Relaxed structures: GeSi2N4

One point defect at a time was put into GeSi2N4: Si vacancy (site 2 of 4); Ge interstitial. The perfect cell has 42 atoms. Its lattice was held, and the atoms relaxed.

A neutral Si vacancy (site 2 of 4) in GeSi2N4 (Pm), 42-atom cell, spin-polarized, relaxed in PBEsol:
41
Lattice="-7.7394 0 0.0145 -3.8572 0 -6.743 0 -8.8999 0" pbc="T T T"
N -6.182 -5.927 -6.628
N -6.267 -2.967 -6.617
N -6.182 -0.006 -6.628
Ge -6.269 -7.417 -5.59
Ge -6.283 -4.457 -5.582
Ge -6.283 -1.477 -5.582
Ge -9.396 -4.457 -5.178
Ge -9.396 -1.477 -5.178
Ge -9.384 -7.417 -5.15
N -10.324 -5.931 -4.73
N -10.287 -2.967 -4.679
N -10.324 -0.002 -4.73
N -7.697 -7.417 -4.419
N -4.872 -7.417 -4.397
N -7.717 -4.54 -4.429
N -4.872 -4.443 -4.417
N -4.872 -1.49 -4.417
N -7.717 -1.393 -4.429
Si -4.107 -5.932 -3.938
Si -4.102 -2.967 -3.941
Si -4.107 -0.001 -3.938
Si -7.53 -4.465 -2.684
Si -7.53 -1.468 -2.684
N -1.604 -7.417 -2.185
N -3.852 -5.901 -2.232
N -6.745 -2.967 -2.213
N -3.882 -2.967 -2.233
N -3.852 -0.032 -2.232
N -6.67 -5.777 -2.077
N -1.429 -4.432 -2.076
N -1.429 -1.501 -2.076
N -6.67 -0.156 -2.077
Si -2.221 -5.932 -1.619
Si -2.259 -2.967 -1.611
Si -2.221 -0.001 -1.619
Si -5.241 -8.893 -1.192
Si -5.241 -5.94 -1.192
Si -5.3 -2.967 -1.226
N -5.218 -7.417 -0.253
N -5.244 -4.439 -0.257
N -5.244 -1.495 -0.257

A neutral Ge interstitial in GeSi2N4 (Pm), 42-atom cell, relaxed in PBEsol:
43
Lattice="-7.7394 0 0.0145 -3.8572 0 -6.743 0 -8.8999 0" pbc="T T T"
N -6.346 -8.867 -6.668
N -6.225 -5.938 -6.626
N -6.345 -3.024 -6.642
Ge -6.034 -1.527 -5.657
Ge -6.344 -7.416 -5.587
Ge -6.32 -4.464 -5.571
Ge -9.429 -7.435 -5.177
Ge -9.405 -4.467 -5.164
Ge -9.309 -1.518 -5.139
N -10.339 -5.949 -4.713
N -10.294 -2.969 -4.653
N -10.326 -0.056 -4.659
N -7.617 -1.508 -4.524
N -4.898 -7.453 -4.424
N -7.758 -7.42 -4.444
N -7.737 -4.483 -4.419
N -4.896 -4.456 -4.391
N -4.991 -1.527 -4.089
Si -4.128 -5.953 -3.946
Si -4.097 -2.992 -3.879
Si -4.15 -0.029 -3.858
Si -7.4 -1.494 -2.828
Si -7.498 -7.412 -2.736
Si -7.501 -4.463 -2.705
N -6.613 -8.883 -2.347
N -3.85 -8.874 -2.189
N -6.69 -5.944 -2.209
N -3.865 -5.942 -2.234
N -6.694 -2.988 -2.198
N -3.828 -2.994 -2.184
N -1.402 -7.39 -2.122
N -1.384 -4.457 -2.063
N -1.32 -1.453 -2.043
Si -2.229 -8.852 -1.645
Si -2.236 -5.927 -1.613
Si -2.201 -2.979 -1.595
Si -5.271 -8.878 -1.191
Si -5.26 -5.931 -1.19
Si -5.258 -2.978 -1.186
N -5.255 -7.408 -0.256
N -5.299 -4.457 -0.254
N -5.371 -1.472 -0.269
Ge -0.113 -0.544 -0.002
